Sr3V2AlO9 (Cm)

The starting structure is that of Ba3MgTa2O9 (P-3m1), with Ta replaced by V, Mg replaced by Al, and Ba replaced by Sr.

VASP relaxed the atoms and the lattice in PBE+U, with PBE PAW potentials (O, Al, V_pv, Sr_sv), a 520 eV cutoff, Gaussian smearing of 0.05 eV, U = 3.25 eV on V d and 5×5×4 k-points along the computed cell's own vectors. r2SCAN was run once at that geometry, with no U, from the same starting spins. The spins are collinear and spin–orbit coupling is left out, so no moment has an orbital part. An atom's moment is the part within a sphere round it, so the atoms' moments needn't add up to the cell's. In a test, such moments on V to Ni lay typically 0.2 to 0.4 μB from measured ordered moments. In a test, a search of spin orders like the one below ended with antiparallel spins for three in four known antiferromagnets, and with parallel ones for seven in eight ferromagnets.

Computing times, on virtual CPUs of a shared Intel Xeon server
Method | k-points | Work | Runs | Total CPU time
PBE+U (VASP) | 5×5×4 | 1 cell of 15 atoms, relaxed | 17 | 6.1 h
r2SCAN (VASP) | 5×5×4 | 1 cell of 15 atoms, fixed geometry | 1 | 51 min
A total includes any relaxation, mostly from another method's geometry, and further runs for band edges, spin states, other properties or references, whose cells and meshes can differ.

The PBE+U formation energy is against the pure elements, each relaxed by the same method but with no U on V. It includes the fitted corrections of Wang et al. (2021) that the Materials Project uses: −0.687 eV for each O and −1.700 eV for each V. In a test on known compounds, such values lay typically 0.05 eV per atom from measured enthalpies, and over 0.18 in one case of ten. It doesn't show whether the crystal is stable against other compounds.

Net spin moment of the 15-atom cell: PBE+U gives 1.00 μB, r2SCAN gives 1.00 μB
Formation energy: PBE+U gives −3.039 eV/atom
Volume: PBE+U gives 11.65 Å³ per atom

In PBE+U the state given has parallel spins, and a gap at the computed k-points. Its spins started with sizes of 3 μB on V. The crystal was first relaxed from a start with parallel spins, and one other pattern of signs was then tried at that geometry. The first state was taken further. The other had antiparallel spins that cancel, and lay 87 meV per atom of V above it. An order that wasn't tried may lie lower. While the symmetry was kept, the lowest of these states had partly filled d levels and no gap. So it was relaxed again with no symmetry, which lets the d orbitals fill otherwise. That lowered it by 18 meV per atom, and gave the structure and values here. The orders weren't compared again. Any distortions of under 0.02 Å were then averaged out. The crystal started in the space group P-3m1 and ended in Cm. That change may belong to this one state at 0 K, and need not be seen in a sample.

The crystal is monoclinic, Cm (No. 8), with a = 9.466 Å, b = 5.494 Å, c = 6.719 Å, β = 90.6°. These and the sites are of the conventional cell, and the computed one has 15 atoms.

Element | Site | Position | Spin moment in PBE+U (μB) | Spin moment in r2SCAN (μB)
O | 4b | 0.4183, 0.2538, 0.6593 | 0.01 | 0.01
O | 2a | 0.1677, 0, 0.6647 | −0.03 | −0.04
O | 2a | 0.8334, 0, 0.3270 | 0.00 | −0.01
O | 4b | 0.0838, 0.2520, 0.3302 | 0.00 | 0.00
O | 4b | 0.2378, 0.2606, 0.0006 | 0.00 | 0.00
O | 2a | 0.4844, 0, 0.0032 | −0.04 | −0.04
Al | 2a | 0.0018, 0, 0.5022 | 0.00 | 0.00
V | 2a | 0.6719, 0, 0.1756 | 0.04 | 0.18
V | 2a | 0.3351, 0, 0.8198 | 0.97 | 0.85
Sr | 2a | 0.6664, 0, 0.6675 | 0.00 | 0.00
Sr | 2a | 0.0006, 0, 0.9939 | 0.00 | 0.00
Sr | 2a | 0.3356, 0, 0.3336 | 0.00 | 0.00